Relaxed structures from a DFT study of Si on Hf's site in HfO2 (P42/nmc)

They can include metastable forms and reference structures, such as a clean host or a free molecule. Learned potentials proposed many of the starting structures, and made any amorphous part.

A periodic cell (Hf19O40Si), relaxed in r2SCAN:
60
Lattice="3.5764 7.1528 -5.2019 3.5764 7.1528 5.2019 7.1528 -3.5764 -5.2019" pbc="T T T"
O 9.893 2.818 -8.071
O 8.037 4.416 -7.556
Hf 6.31 4.448 -6.547
Hf 9.925 4.467 -6.457
O 6.251 6.205 -5.555
O 9.833 2.603 -5.475
O 6.266 2.757 -5.473
O 9.789 6.329 -5.479
O 13.355 9.846 -5.453
O 7.934 0.9 -4.953
O 8.165 4.459 -4.954
O 4.255 4.393 -4.945
O 11.759 7.986 -4.938
O 7.939 8.077 -4.833
Hf 8.074 -0.877 -3.931
Hf 4.49 2.655 -3.88
Hf 8.051 2.68 -3.902
Hf 4.465 6.171 -3.942
Hf 8.025 6.236 -3.93
Hf 11.54 6.263 -3.863
Hf 11.624 9.83 -3.906
Hf 8.055 9.921 -3.942
O 2.654 2.571 -2.972
O 6.243 5.903 -3.031
O 6.278 10.188 -3.031
O 6.339 -1.109 -2.859
O 9.831 2.563 -2.853
O 6.266 2.799 -2.855
O 9.762 6.475 -2.86
O 9.779 9.699 -2.868
O 11.638 8.104 -2.353
O 4.528 0.881 -2.253
O 7.974 0.904 -2.334
O 4.4 4.423 -2.326
O 8.127 4.461 -2.334
O 8.123 11.669 -2.326
O 7.716 8.026 -2.15
O 4.807 8.061 -2.154
Hf 2.686 0.893 -1.304
Hf 6.283 0.939 -1.256
Hf 9.817 4.42 -1.255
Hf 2.634 4.488 -1.347
Hf 6.265 4.556 -1.349
Si 6.26 8.044 -1.303
Hf 9.749 8.047 -1.255
Hf 6.26 11.535 -1.348
O 6.239 6.59 -0.454
O 6.278 9.5 -0.455
O 2.695 2.733 -0.352
O 6.319 2.668 -0.253
O 9.887 6.185 -0.279
O 4.689 4.544 0.256
O 7.914 4.527 0.265
O 1.004 0.861 0.366
O 8.401 8.026 0.425
O 4.119 8.064 0.426
Hf 4.452 6.282 1.322
Hf 8.137 6.251 1.338
O 6.291 6.37 2.228
O 4.419 8.059 2.949

A periodic cell (Hf19O40Si, charge +2), relaxed in r2SCAN:
60
Lattice="3.5764 7.1528 -5.2019 3.5764 7.1528 5.2019 7.1528 -3.5764 -5.2019" pbc="T T T"
O 9.805 2.739 -8.107
O 8.046 4.469 -7.584
Hf 6.306 4.434 -6.566
Hf 9.889 4.461 -6.564
O 10.111 2.711 -5.513
O 6.187 6.155 -5.51
O 13.422 9.952 -5.491
O 6.26 2.785 -5.417
O 9.864 6.247 -5.387
O 8.084 0.98 -4.971
O 8.179 4.422 -5.011
O 11.852 7.975 -4.962
O 7.966 8.022 -4.812
Hf 8.099 -0.817 -3.968
Hf 4.407 6.208 -3.961
Hf 8.053 6.167 -3.977
Hf 8.008 2.699 -3.865
Hf 7.958 9.818 -3.858
Hf 11.579 9.828 -3.928
Hf 4.512 2.682 -3.81
Hf 11.526 6.403 -3.711
O 9.866 2.621 -2.918
O 2.678 2.679 -2.911
O 6.289 6.274 -2.923
O 6.226 10.164 -2.888
O 6.361 -0.995 -2.81
O 6.255 2.834 -2.82
O 9.694 6.484 -2.792
O 9.758 9.737 -2.831
O 7.961 1.024 -2.358
O 4.471 4.537 -2.358
O 8.091 4.487 -2.378
O 8.134 11.769 -2.375
O 4.636 7.862 -2.294
O 11.603 8.082 -2.329
O 4.522 0.913 -2.205
O 7.689 8.159 -2.068
Si 6.17 7.559 -1.616
Hf 6.257 11.798 -1.439
Hf 2.635 0.889 -1.297
Hf 6.278 4.391 -1.28
Hf 2.676 4.512 -1.345
Hf 9.807 4.554 -1.273
Hf 6.288 0.836 -1.243
Hf 9.668 8.114 -1.226
O 6.186 6.337 -0.461
O 5.85 8.816 -0.361
O 2.706 2.731 -0.298
O 6.398 2.587 -0.237
O 9.899 6.274 -0.226
O 7.684 11.464 0.212
O 1.007 0.91 0.311
O 4.662 4.397 0.269
O 7.96 4.531 0.258
O 4.626 8.226 0.298
O 8.357 8.07 0.452
Hf 4.546 6.175 1.242
Hf 8.15 6.281 1.349
O 6.308 6.433 2.239
O 4.388 8.171 2.881

A periodic cell (Hf19O40Si, charge +4), relaxed in r2SCAN:
60
Lattice="3.5764 7.1528 -5.2019 3.5764 7.1528 5.2019 7.1528 -3.5764 -5.2019" pbc="T T T"
O 9.795 2.828 -8.125
O 7.918 4.527 -7.612
Hf 9.776 4.43 -6.641
Hf 6.233 4.338 -6.465
Hf 9.887 7.878 -6.351
O 6.138 6.189 -5.612
O 10.235 2.8 -5.543
O 13.376 9.959 -5.517
O 6.225 2.622 -5.326
O 10.021 6.06 -5.277
O 8.075 4.371 -5.059
O 8.349 0.963 -4.887
O 8.152 7.91 -4.884
O 11.835 7.961 -4.925
Hf 4.327 6.197 -4.072
Hf 8.062 6.095 -3.968
Hf 7.964 9.739 -3.944
Hf 11.559 9.836 -3.94
Hf 8.135 -0.809 -3.849
Hf 8.021 2.666 -3.837
Hf 4.532 2.782 -3.709
Hf 11.5 6.472 -3.573
O 6.203 6.284 -3.092
O 9.867 2.62 -2.942
O 6.309 10.173 -2.855
O 2.692 2.754 -2.831
O 6.287 2.839 -2.784
O 9.711 9.729 -2.795
O 6.323 -0.991 -2.731
O 9.657 6.477 -2.71
O 4.468 4.539 -2.403
O 8.093 4.523 -2.373
O 8.19 11.848 -2.428
O 4.583 0.919 -2.272
O 7.954 0.98 -2.335
O 7.658 8.049 -2.233
O 4.696 8.069 -2.204
O 11.577 8.108 -2.249
Si 6.165 7.411 -1.81
Hf 6.287 11.834 -1.505
Hf 2.64 0.861 -1.399
Hf 6.283 4.326 -1.284
Hf 9.553 8.121 -1.337
Hf 2.71 4.45 -1.244
Hf 9.792 4.664 -1.172
O 6.111 6.288 -0.597
O 6.177 8.702 -0.3
O 2.763 2.6 -0.247
O 6.392 2.563 -0.207
O 9.766 6.468 -0.097
O 7.766 11.468 0.133
O 4.582 4.351 0.21
O 0.82 0.961 0.33
O 7.958 4.555 0.26
O 7.876 8.172 0.33
O 5.161 8.378 0.466
Hf 4.518 6.129 1.202
Hf 8.117 6.293 1.389
O 6.266 6.613 2.117
O 4.342 8.244 2.893

A periodic cell (Hf19O40Si, charge -2), relaxed in r2SCAN:
60
Lattice="3.5764 7.1528 -5.2019 3.5764 7.1528 5.2019 7.1528 -3.5764 -5.2019" pbc="T T T"
O 9.957 2.736 -8.017
O 8.161 4.559 -7.517
Hf 6.378 4.461 -6.512
Hf 9.829 4.531 -6.403
O 6.459 2.693 -5.582
O 9.625 2.747 -5.508
O 6.121 6.215 -5.481
O 9.787 6.338 -5.455
O 13.445 9.669 -5.454
O 4.456 4.268 -5.016
O 8.048 0.896 -4.86
O 8.03 4.577 -4.875
O 7.837 8.044 -4.949
O 11.282 8.195 -4.819
Hf 4.494 6.046 -4.01
Hf 8.068 -0.929 -3.898
Hf 8.074 2.723 -3.908
Hf 11.529 6.382 -3.941
Hf 8.164 9.809 -3.919
Hf 4.43 2.576 -3.826
Hf 8.031 6.369 -3.815
Hf 11.771 9.869 -3.818
O 6.242 2.699 -2.964
O 6.342 10.07 -3.017
O 9.947 10.137 -2.991
O 6.237 -0.669 -2.918
O 9.877 2.615 -2.927
O 6.225 6.038 -2.922
O 9.84 6.002 -2.869
O 8.407 8.107 -2.57
O 4.356 4.365 -2.365
O 8.192 11.75 -2.36
O 8.057 1.024 -2.265
O 4.459 1.075 -2.262
O 11.611 8.038 -2.331
O 8.041 4.296 -2.232
O 4.436 8.456 -2.159
Hf 6.363 11.619 -1.503
Hf 6.188 4.489 -1.397
Hf 2.687 0.86 -1.303
Hf 6.286 0.953 -1.342
Hf 9.848 4.376 -1.271
Hf 2.634 4.497 -1.183
Hf 9.846 8.01 -1.211
Si 5.801 8.359 -1.094
O 2.417 2.642 -0.395
O 5.99 2.757 -0.368
O 5.86 9.975 -0.378
O 9.93 6.199 -0.309
O 6.257 5.913 -0.016
O 8.297 4.401 0.318
O 4.167 4.487 0.294
O 4.427 8.019 0.319
O 8.272 8.043 0.315
O 0.802 0.794 0.453
Hf 8.088 6.216 1.221
Hf 4.641 6.223 1.376
O 6.146 9.685 2.195
O 6.424 6.355 2.397
O 4.475 7.797 2.983

A periodic cell (Hf19O40Si, charge -1, atomic moments summing to 0.6 μB), relaxed in r2SCAN:
60
Lattice="3.5764 7.1528 -5.2019 3.5764 7.1528 5.2019 7.1528 -3.5764 -5.2019" pbc="T T T"
O 9.86 2.752 -8.063
O 8.089 4.491 -7.536
Hf 6.317 4.486 -6.539
Hf 9.821 4.51 -6.489
O 6.331 2.731 -5.512
O 9.835 2.725 -5.475
O 6.122 6.24 -5.53
O 9.904 6.293 -5.47
O 13.351 9.832 -5.471
O 7.976 7.976 -5.033
O 8.096 0.914 -4.884
O 4.313 4.381 -4.923
O 8.087 4.531 -4.946
O 11.511 8.156 -4.875
Hf 8.087 9.726 -3.952
Hf 8.145 -0.86 -3.854
Hf 4.476 2.654 -3.859
Hf 8.049 2.742 -3.915
Hf 4.466 6.187 -3.95
Hf 11.611 6.391 -3.907
Hf 11.667 9.942 -3.895
Hf 8.057 6.293 -3.815
O 6.235 5.984 -2.998
O 6.358 10.108 -2.973
O 6.305 -0.954 -2.882
O 2.651 2.538 -2.928
O 9.793 2.612 -2.889
O 6.262 2.725 -2.905
O 9.883 6.086 -2.878
O 9.854 9.982 -2.91
O 8.241 8.029 -2.559
O 4.532 0.891 -2.364
O 8.013 0.87 -2.291
O 4.383 4.4 -2.298
O 8.058 4.424 -2.293
O 11.618 8.025 -2.309
O 8.107 11.821 -2.257
O 4.579 8.113 -2.118
Hf 2.723 0.852 -1.363
Hf 6.287 11.599 -1.36
Hf 6.283 0.929 -1.28
Hf 9.849 4.47 -1.278
Hf 6.22 4.557 -1.341
Hf 9.765 8.074 -1.299
Hf 2.656 4.486 -1.207
Si 5.754 8.08 -0.883
O 6.035 6.367 -0.362
O 5.99 9.791 -0.352
O 2.623 2.628 -0.323
O 6.143 2.715 -0.321
O 9.823 6.275 -0.302
O 4.392 4.45 0.318
O 7.954 4.544 0.265
O 8.197 8.098 0.276
O 0.809 0.893 0.436
O 4.498 8.061 0.39
Hf 8.16 6.337 1.265
Hf 4.487 6.196 1.381
O 6.359 6.302 2.247
O 4.467 7.846 2.997

A periodic cell (Hf19O40Si, charge +3, atomic moments summing to 0.9 μB), relaxed in r2SCAN:
60
Lattice="3.5764 7.1528 -5.2019 3.5764 7.1528 5.2019 7.1528 -3.5764 -5.2019" pbc="T T T"
O 9.788 2.785 -8.115
O 7.955 4.47 -7.62
Hf 9.78 4.433 -6.636
Hf 6.255 4.378 -6.52
O 6.2 6.164 -5.558
O 10.235 2.787 -5.536
O 13.392 9.954 -5.496
O 6.272 2.715 -5.384
O 9.98 6.117 -5.317
O 8.143 4.38 -5.056
O 8.287 0.974 -4.894
O 11.835 7.976 -4.922
O 8.119 7.957 -4.835
Hf 8.053 6.11 -3.99
Hf 4.354 6.185 -4.01
Hf 8.104 -0.833 -3.92
Hf 7.948 9.769 -3.886
Hf 11.552 9.864 -3.942
Hf 4.519 2.704 -3.773
Hf 8.002 2.678 -3.837
Hf 11.485 6.489 -3.582
O 6.246 6.272 -3.013
O 9.858 2.615 -2.922
O 2.687 2.73 -2.862
O 6.245 10.168 -2.867
O 6.328 -0.993 -2.77
O 6.252 2.846 -2.809
O 9.724 9.718 -2.817
O 9.636 6.491 -2.726
O 8.088 4.497 -2.39
O 4.464 4.557 -2.379
O 8.147 11.799 -2.41
O 7.935 1.014 -2.323
O 4.647 7.959 -2.272
O 4.541 0.906 -2.215
O 7.655 8.12 -2.163
O 11.589 8.094 -2.245
Si 6.163 7.469 -1.75
Hf 6.252 11.813 -1.465
Hf 2.616 0.86 -1.358
Hf 6.27 4.361 -1.293
Hf 2.705 4.475 -1.274
Hf 9.565 8.114 -1.254
Hf 6.284 0.765 -1.165
Hf 9.79 4.6 -1.224
O 6.141 6.335 -0.537
O 5.95 8.821 -0.414
O 2.755 2.644 -0.267
O 6.411 2.585 -0.236
O 9.897 6.346 -0.169
O 4.617 4.365 0.238
O 7.962 4.569 0.243
O 7.734 11.461 0.169
O 0.944 0.908 0.293
O 8.202 8.104 0.398
O 5.012 8.388 0.434
Hf 4.522 6.135 1.231
Hf 8.132 6.327 1.355
O 6.281 6.522 2.176
O 4.346 8.214 2.859

A periodic cell (Hf19O40Si, charge +4), relaxed in r2SCAN:
60
Lattice="3.5764 7.1528 -5.2019 3.5764 7.1528 5.2019 7.1528 -3.5764 -5.2019" pbc="T T T"
O 9.954 2.864 -7.985
O 9.79 6.016 -7.96
O 7.952 4.416 -7.597
Hf 6.188 4.415 -6.504
Hf 9.957 4.485 -6.43
O 6.19 6.239 -5.483
O 9.836 2.626 -5.373
O 5.932 2.667 -5.43
O 9.846 6.286 -5.407
O 13.336 9.938 -5.4
O 7.853 0.992 -5.044
O 8.038 4.425 -5.022
O 4.309 4.61 -4.96
O 11.767 7.983 -4.968
O 8.006 8.06 -4.952
Hf 7.741 -0.753 -3.971
Hf 8.072 6.234 -3.965
Hf 8.319 9.882 -4.001
Hf 8.082 2.727 -3.871
Hf 11.604 6.202 -3.862
Hf 4.588 6.384 -3.871
Hf 11.714 9.827 -3.898
Hf 4.503 2.959 -3.814
O 4.663 0.896 -3.663
O 6.322 5.999 -2.963
O 9.814 2.546 -2.757
O 2.687 2.63 -2.846
O 6.331 2.798 -2.774
O 9.811 6.5 -2.828
O 9.903 9.733 -2.802
O 8.106 0.663 -2.379
O 4.463 4.493 -2.363
O 8.188 4.503 -2.42
O 11.71 8.151 -2.409
O 7.975 11.4 -2.374
O 4.537 0.86 -2.172
O 4.906 8.108 -2.181
O 7.783 8.232 -2.197
Hf 2.696 4.639 -1.399
Hf 6.345 4.594 -1.367
Hf 9.882 8.124 -1.398
Hf 2.559 0.827 -1.302
Si 6.365 8.119 -1.286
Hf 6.431 0.878 -1.194
Hf 9.781 4.546 -1.228
Hf 6.282 11.704 -1.203
O 2.74 2.795 -0.389
O 6.549 6.694 -0.39
O 6.371 9.575 -0.414
O 6.356 2.622 -0.19
O 9.651 6.361 -0.166
O 7.923 4.463 0.168
O 4.815 4.597 0.22
O 0.927 1.012 0.278
O 4.228 8.022 0.374
O 2.678 2.929 1.095
Hf 4.369 6.262 1.336
Hf 7.949 6.018 1.404
O 6.156 6.304 2.373
O 4.365 8.113 2.906

A periodic cell (Hf19O40Si, charge +4), relaxed in r2SCAN:
60
Lattice="3.5764 7.1528 -5.2019 3.5764 7.1528 5.2019 7.1528 -3.5764 -5.2019" pbc="T T T"
O 9.834 2.854 -7.958
O 10.05 5.897 -7.93
O 7.986 4.409 -7.516
Hf 9.798 4.433 -6.313
O 6.269 6.161 -5.669
O 6.222 2.796 -5.458
O 9.841 2.549 -5.36
O 9.828 6.382 -5.357
O 13.333 9.968 -5.381
O 7.867 0.958 -4.971
O 8.303 4.475 -4.911
O 11.815 8.004 -4.94
O 7.882 8.088 -4.877
O 6.287 5.951 -4.199
Hf 8.046 -0.813 -4.009
Hf 4.532 2.651 -4.012
Hf 4.245 6.217 -4.006
Hf 8.008 9.931 -4.017
Hf 8.005 2.709 -3.948
Hf 11.694 6.239 -3.866
Hf 8.316 6.311 -3.916
Hf 11.574 9.862 -3.844
Hf 4.623 -0.961 -3.712
O 2.785 2.637 -2.871
O 6.21 9.566 -2.894
O 9.724 9.797 -2.866
O 6.251 2.73 -2.792
O 9.708 2.745 -2.74
O 9.969 6.353 -2.725
O 4.551 4.66 -2.468
O 7.855 11.571 -2.491
O 8.038 0.811 -2.416
O 7.953 4.77 -2.361
O 11.672 8.178 -2.36
O 4.532 0.674 -2.232
O 7.935 7.896 -2.21
O 5.053 7.422 -2.015
Si 6.458 8.4 -1.646
Hf 9.684 11.512 -1.554
Hf 9.758 4.536 -1.361
Hf 2.753 4.576 -1.44
Hf 6.319 0.877 -1.312
Hf 6.251 4.349 -1.28
Hf 6.171 11.703 -1.251
Hf 2.72 1.044 -1.233
Hf 9.838 8.008 -1.19
O 5.959 6.727 -0.994
O 6.339 9.531 -0.429
O 2.698 2.876 -0.266
O 6.299 2.58 -0.219
O 9.924 6.154 -0.156
O 7.806 11.587 0.13
O 4.706 4.559 0.175
O 7.799 4.587 0.246
O 1.13 0.882 0.427
O 8.348 7.959 0.424
O 4.154 8.074 0.416
Hf 4.338 6.299 1.359
O 6.22 6.151 2.149
O 4.488 8.013 2.977

A periodic cell (Hf19O40Si, charge +2), relaxed in r2SCAN:
60
Lattice="3.5764 7.1528 -5.2019 3.5764 7.1528 5.2019 7.1528 -3.5764 -5.2019" pbc="T T T"
O 9.829 2.787 -7.987
O 9.868 5.99 -7.979
O 7.901 4.391 -7.539
Hf 6.158 4.463 -6.538
Hf 9.865 4.475 -6.405
O 6.217 2.717 -5.5
O 6.212 6.212 -5.524
O 9.685 2.658 -5.381
O 9.817 6.293 -5.386
O 13.413 9.895 -5.427
O 4.321 4.452 -5.066
O 7.937 0.886 -4.946
O 8.066 4.503 -4.949
O 11.747 7.985 -4.893
O 7.956 8.073 -4.784
Hf 4.322 2.662 -4.03
Hf 7.935 2.719 -3.964
Hf 4.377 6.218 -3.981
Hf 7.922 -0.877 -3.938
Hf 7.878 6.265 -3.879
Hf 11.43 6.188 -3.835
Hf 11.531 9.701 -3.744
O 6.284 9.811 -3.055
O 6.092 5.886 -2.96
O 6.115 2.631 -2.889
O 9.668 9.606 -2.881
O 9.694 2.558 -2.798
O 9.652 6.319 -2.779
O 4.196 4.279 -2.514
O 7.997 11.603 -2.476
O 7.963 4.318 -2.382
O 7.967 0.752 -2.303
O 11.575 8.022 -2.339
O 4.485 0.649 -2.157
O 7.628 7.81 -2.069
O 4.742 8.068 -2.118
Si 6.248 8.654 -1.829
Hf 6.032 4.303 -1.607
Hf 2.599 0.896 -1.314
Hf 9.675 4.481 -1.332
Hf 2.579 4.568 -1.292
Hf 6.193 11.719 -1.297
Hf 6.253 0.862 -1.219
Hf 9.639 7.982 -1.214
O 6.374 9.677 -0.551
O 2.795 2.767 -0.426
O 6.264 2.676 -0.249
O 9.926 6.175 -0.232
O 7.099 5.337 -0.057
O 4.564 4.683 0.053
O 8.204 4.395 0.293
O 1.083 0.895 0.384
O 4.201 7.998 0.376
O 8.309 7.969 0.454
Hf 4.501 2.85 1.069
Hf 4.286 6.285 1.404
Hf 8.052 6.295 1.533
O 6.154 9.474 2.12
O 6.141 6.367 2.245
O 4.307 8.006 2.95

A periodic cell (Hf19O40Si, charge -2), relaxed in r2SCAN:
60
Lattice="3.5764 7.1528 -5.2019 3.5764 7.1528 5.2019 7.1528 -3.5764 -5.2019" pbc="T T T"
O 9.802 2.836 -8.027
O 8.125 4.837 -7.233
Hf 10.044 4.538 -6.505
Hf 6.359 4.475 -6.385
O 9.868 2.748 -5.455
O 6.117 6.324 -5.546
O 13.38 9.738 -5.456
O 6.19 2.696 -5.425
O 9.679 6.307 -5.391
O 7.983 1.032 -4.964
O 11.863 7.827 -5.045
O 7.726 8.26 -5.013
O 4.322 4.382 -4.944
O 7.918 4.521 -4.7
Hf 8.14 -0.8 -4.021
Hf 4.411 2.573 -3.986
Hf 4.437 6.168 -3.953
Hf 8.017 6.505 -3.972
Hf 11.609 9.605 -4
Hf 7.954 2.756 -3.75
Hf 11.321 6.292 -3.768
Hf 8.308 9.876 -3.827
Hf 4.639 -0.928 -3.73
O 6.372 10.227 -3.187
O 6.258 5.884 -3.047
O 9.823 2.487 -2.9
O 6.475 -1.023 -2.799
O 6.112 2.747 -2.808
O 9.593 6.065 -2.669
O 10.012 10.056 -2.698
O 11.625 8.001 -2.386
O 4.566 0.814 -2.284
O 7.974 0.934 -2.325
O 4.291 4.453 -2.34
O 7.747 8.021 -2.288
O 8.193 11.727 -2.302
O 4.87 8.061 -2.187
O 8.011 4.105 -2.038
Hf 2.671 0.921 -1.451
Hf 6.141 4.554 -1.384
Hf 6.317 11.53 -1.429
Hf 2.582 4.606 -1.26
Si 6.313 8.019 -1.337
Hf 9.747 8.044 -1.289
Hf 6.289 0.935 -1.194
Hf 9.779 4.45 -1.112
O 2.321 2.74 -0.568
O 6.488 9.504 -0.624
O 6.239 6.544 -0.55
O 6.368 2.717 -0.202
O 9.945 6.278 -0.219
O 4.611 4.502 0.24
O 8.312 7.948 0.344
O 0.759 0.866 0.443
O 4.218 8.138 0.382
O 8.123 4.476 0.506
Hf 4.421 6.316 1.331
O 6.284 6.458 2.141
O 6.164 9.548 2.057
O 4.335 7.945 2.961

A periodic cell (Hf19O40Si, charge -2), relaxed in r2SCAN:
60
Lattice="3.5764 7.1528 -5.2019 3.5764 7.1528 5.2019 7.1528 -3.5764 -5.2019" pbc="T T T"
O 9.744 2.225 -8.382
O 8.096 4.384 -7.602
Hf 6.308 4.497 -6.443
Hf 9.809 4.593 -6.391
O 9.571 2.69 -5.727
O 13.779 9.81 -5.686
O 6.493 2.695 -5.532
O 6.405 6.28 -5.51
O 9.698 6.432 -5.476
O 11.535 8.12 -4.993
O 7.99 0.806 -4.893
O 4.755 4.429 -4.912
O 8.076 4.526 -4.928
O 7.882 8.155 -4.632
Hf 8.063 2.67 -3.992
Hf 4.389 6.286 -3.994
Hf 11.668 6.314 -3.98
Hf 8.081 6.29 -3.867
Hf 8.062 -0.983 -3.832
Hf 4.377 2.683 -3.808
Hf 11.445 9.786 -3.811
O 9.884 2.831 -3.086
O 9.925 5.994 -2.97
O 6.306 2.748 -2.9
O 6.171 6.221 -2.859
O 6.272 10.059 -2.88
O 6.251 -0.659 -2.825
O 2.576 2.653 -2.782
O 9.663 9.759 -2.82
O 4.003 7.937 -2.623
O 11.477 7.969 -2.352
O 8.13 11.759 -2.364
O 8.139 1.091 -2.31
O 4.433 4.36 -2.324
O 8.021 4.484 -2.347
O 4.501 1.236 -2.103
O 8.125 7.524 -2.075
Hf 9.843 4.414 -1.464
Si 6.487 7.545 -1.507
Hf 6.353 1.012 -1.364
Hf 6.217 4.439 -1.398
Hf 2.594 4.501 -1.414
Hf 6.34 11.547 -1.302
Hf 2.74 0.975 -1.186
Hf 9.837 8.016 -1.115
O 2.773 2.821 -0.254
O 9.916 6.109 -0.259
O 6.54 6.204 -0.322
O 6.175 2.763 -0.223
O 6.323 10.048 -0.022
O 8.236 4.282 0.241
O 4.502 4.703 0.213
O 1.172 0.932 0.279
O 4.241 8.076 0.287
O 8.361 8.051 0.503
Hf 4.396 2.927 1.216
Hf 8.178 6.107 1.192
Hf 4.623 6.407 1.379
O 6.468 6.316 2.278
O 4.593 7.897 2.926

A periodic cell (Hf19O40Si, charge -1, atomic moments summing to 0.7 μB), relaxed in r2SCAN:
60
Lattice="3.5764 7.1528 -5.2019 3.5764 7.1528 5.2019 7.1528 -3.5764 -5.2019" pbc="T T T"
O 9.824 2.846 -8.047
O 8.105 4.742 -7.325
Hf 9.995 4.536 -6.475
Hf 6.346 4.462 -6.432
O 9.815 2.707 -5.459
O 6.148 6.279 -5.549
O 13.363 9.778 -5.454
O 6.206 2.728 -5.419
O 9.693 6.352 -5.395
O 7.926 0.985 -4.961
O 11.834 7.869 -5.006
O 4.288 4.394 -4.945
O 7.733 8.213 -4.926
O 8.002 4.513 -4.773
Hf 8.13 -0.842 -3.997
Hf 7.994 6.435 -3.957
Hf 11.624 9.667 -3.993
Hf 4.435 2.612 -3.947
Hf 4.444 6.168 -3.946
Hf 8.001 2.742 -3.789
Hf 11.403 6.26 -3.775
Hf 8.235 9.914 -3.849
Hf 4.608 -0.927 -3.749
O 6.345 10.226 -3.143
O 6.248 5.868 -3.043
O 9.852 2.534 -2.879
O 6.444 -1.006 -2.791
O 6.158 2.736 -2.813
O 9.644 6.215 -2.708
O 9.939 9.934 -2.733
O 11.612 8.022 -2.388
O 4.54 0.817 -2.252
O 8.006 0.955 -2.332
O 4.317 4.43 -2.332
O 8.179 11.695 -2.314
O 7.751 8.007 -2.25
O 4.848 8.077 -2.192
O 8.039 4.193 -2.126
Hf 2.662 0.916 -1.391
Hf 6.181 4.547 -1.363
Hf 6.313 11.526 -1.399
Hf 6.307 0.932 -1.273
Hf 2.586 4.579 -1.296
Si 6.302 8.027 -1.345
Hf 9.788 4.439 -1.172
Hf 9.76 8.036 -1.199
O 6.449 9.499 -0.585
O 2.394 2.754 -0.509
O 6.23 6.561 -0.533
O 6.337 2.667 -0.207
O 9.91 6.223 -0.205
O 4.624 4.521 0.245
O 0.849 0.856 0.396
O 8.009 4.491 0.428
O 8.352 7.972 0.396
O 4.184 8.117 0.382
Hf 4.441 6.316 1.315
O 6.189 9.586 2.105
O 6.271 6.445 2.168
O 4.352 8.02 2.942

A periodic cell (Hf47O96Si), relaxed in r2SCAN:
144
Lattice="0 -7.1528 10.4038 7.1528 -10.7293 0 7.1528 10.7293 0" pbc="T T T"
O 4.489 -6.279 0.309
O 8.052 -6.23 0.27
O 4.482 -2.704 0.274
O 8.017 -2.657 0.319
O 11.653 -2.656 0.318
O 0.946 0.9 0.347
O 4.422 0.897 0.349
O 8.031 0.897 0.295
O 11.636 0.896 0.294
O 8.024 4.449 0.308
O 4.462 4.5 0.268
O 8.039 8.028 0.272
Hf 8.081 -8.002 1.271
Hf 4.472 -4.478 1.301
Hf 8.045 -4.458 1.294
Hf 11.619 -4.46 1.297
Hf 0.927 -0.921 1.277
Hf 4.436 -0.926 1.278
Hf 8.013 -0.865 1.343
Hf 11.655 -0.866 1.344
Hf 4.436 2.725 1.266
Hf 8.017 2.657 1.341
Hf 11.653 2.656 1.341
Hf 8.049 6.253 1.301
O 9.837 -7.734 2.208
O 2.681 -1.216 2.208
O 6.339 -8.184 2.329
O 2.683 -4.523 2.304
O 6.261 -4.472 2.315
O 9.832 -4.416 2.301
O 6.178 -0.758 2.338
O 9.833 -0.847 2.288
O 13.49 -0.756 2.337
O 6.176 2.55 2.331
O 9.833 2.646 2.293
O 6.256 6.26 2.309
O 4.495 -6.324 2.894
O 8.012 -6.218 2.904
O 0.858 -2.736 2.898
O 4.506 -2.735 2.9
O 8.023 -2.615 2.897
O 11.644 -2.614 2.896
O 8.027 0.897 2.914
O 11.639 0.898 2.914
O 8.022 4.408 2.891
O 4.502 4.523 2.9
O 8.385 -9.842 3.044
O 4.133 0.885 3.046
Hf 6.33 -9.838 3.939
Hf 9.834 -6.377 3.892
Hf 2.682 -6.233 3.923
Hf 6.253 -6.241 3.902
Hf 6.263 -2.703 3.9
Hf 9.834 -2.713 3.922
Hf 13.406 -2.706 3.898
Hf 2.682 -2.576 3.89
Si 2.681 0.888 3.903
Hf 6.182 0.892 3.938
Hf 9.832 0.894 3.872
Hf 6.261 4.488 3.898
O 9.835 -8.393 4.779
O 2.68 -0.556 4.784
O 6.201 -11.69 4.911
O 6.197 -7.985 4.913
O 6.263 -4.472 4.943
O 9.838 -4.518 4.87
O 13.408 -4.474 4.936
O 2.678 -4.43 4.867
O 6.323 -0.959 4.914
O 9.832 -0.884 4.904
O 6.311 2.744 4.911
O 9.839 2.671 4.903
O 4.518 -9.838 5.488
O 8.161 -6.334 5.487
O 11.509 -6.335 5.484
O 4.404 -6.222 5.508
O 8.119 -2.722 5.505
O 11.551 -2.721 5.503
O 1.001 -2.614 5.476
O 4.361 -2.613 5.477
O 8.002 0.897 5.488
O 8.112 4.505 5.504
O 7.704 -9.837 5.608
O 4.812 0.889 5.609
Hf 7.996 -11.597 6.537
Hf 8.002 -8.083 6.542
Hf 11.672 -8.084 6.537
Hf 4.462 -8.046 6.476
Hf 8.067 -4.512 6.497
Hf 11.601 -4.514 6.493
Hf 0.909 -4.428 6.498
Hf 4.455 -4.429 6.5
Hf 4.517 -0.869 6.541
Hf 8.056 -0.899 6.472
Hf 11.612 -0.904 6.475
Hf 8.054 2.689 6.478
O 6.225 -11.647 7.535
O 9.833 -11.63 7.459
O 9.837 -8.084 7.462
O 2.68 -8.037 7.495
O 6.232 -8.027 7.541
O 6.266 -4.475 7.5
O 9.836 -4.523 7.511
O 13.402 -4.476 7.496
O 2.681 -4.422 7.494
O 6.291 -0.918 7.535
O 9.834 -0.879 7.504
O 6.284 2.703 7.539
O 8.027 -13.407 8.083
O 4.468 -9.827 8.082
O 8.039 -9.843 8.131
O 8.038 -6.278 8.1
O 11.631 -6.277 8.098
O 0.902 -6.225 8.111
O 4.462 -6.224 8.114
O 4.49 -2.675 8.083
O 8.068 -2.715 8.101
O 11.602 -2.71 8.099
O 4.477 0.883 8.131
O 8.046 0.898 8.082
Hf 6.235 -13.411 9.102
Hf 2.679 -9.857 9.072
Hf 6.231 -9.83 9.126
Hf 9.832 -9.804 9.12
Hf 2.681 -6.263 9.108
Hf 6.249 -6.254 9.11
Hf 13.42 -6.254 9.109
Hf 9.836 -6.247 9.107
Hf 2.683 -2.659 9.071
Hf 6.285 -2.684 9.102
Hf 9.837 -2.699 9.121
Hf 6.28 0.897 9.126
O 6.284 -15.198 10.12
O 6.252 -11.627 10.12
O 9.835 -11.598 10.094
O 2.683 -8.061 10.08
O 6.227 -8.037 10.134
O 9.832 -8.034 10.102
O 13.446 -8.037 10.133
O 2.685 -4.452 10.072
O 6.228 -4.469 10.121
O 9.835 -4.479 10.116
O 6.266 -0.897 10.119
O 9.832 -0.908 10.111
